Crystal record: Sc3Y4BN8 (P3m1)

This crystal was built from Ga3Al4BN8 (P3m1; itself made from GaN by substitution) by replacing Al by Y, then replacing Ga by Sc.

VASP relaxed the cell in r2SCAN, with PBE PAW potentials (B, N, Sc_sv, Y_sv), a 520 eV cutoff, Gaussian smearing of 0.02 eV. That geometry also served for the hybrid HSE06 (VASP). A copy was also relaxed with PBEsol (VASP).

Computing times, on virtual CPUs of a shared Intel Xeon server
Method | k-points | One run
r2SCAN (VASP) | 8×8×1 | 4.4 min on 2 CPUs
PBEsol (VASP) | 8×8×1 | 4.6 min on 1 CPU
r2SCAN-L (VASP) | 8×8×1 | 34 min on 1 CPU
HSE06 (VASP) | 5×5×1 | 9.5 min on 16 CPUs
One run is the wall time to compute the 16-atom cell from scratch, at fixed geometry with those k-points, plus any analysis of its bands, orbitals and charges, which differs between methods.

A machine-learned potential finds that this structure, once disturbed, distorts and gains at least 167 meV per atom.

Method | Band gap (eV) | Formation energy (eV/atom) | Volume per atom (Å³)
r2SCAN | 0.05 | −1.545 | 15.40
HSE06 | 0.61 | n/a | n/a
PBEsol | 0.00 | −1.422 | 15.00

At 0 K, the machine-learned potential PET-OMAD-S finds it unstable, with imaginary vibration at the zone centre (down to 375i cm⁻¹).

The crystal is trigonal (P3m1). Its primitive cell in fractional coordinates:
a, b, c = 3.71, 3.71, 20.674 Å; α, β, γ = 90°, 90°, 120°
B 0.3333 0.6667 0.5267
N 0.6667 0.3333 0.2406
N 0.3333 0.6667 0.0998
N 0.6667 0.3333 0.5009
N 0.3333 0.6667 0.3595
N 0.6667 0.3333 0.7065
N 0.3333 0.6667 0.5941
N 0.6667 0.3333 0.9591
N 0.3333 0.6667 0.822
Y 0.6667 0.3333 0.1291
Y 0.6667 0.3333 0.3882
Y 0.6667 0.3333 0.8477
Y 0.3333 0.6667 0.9885
Sc 0.3333 0.6667 0.2602
Sc 0.6667 0.3333 0.6046
Sc 0.3333 0.6667 0.7226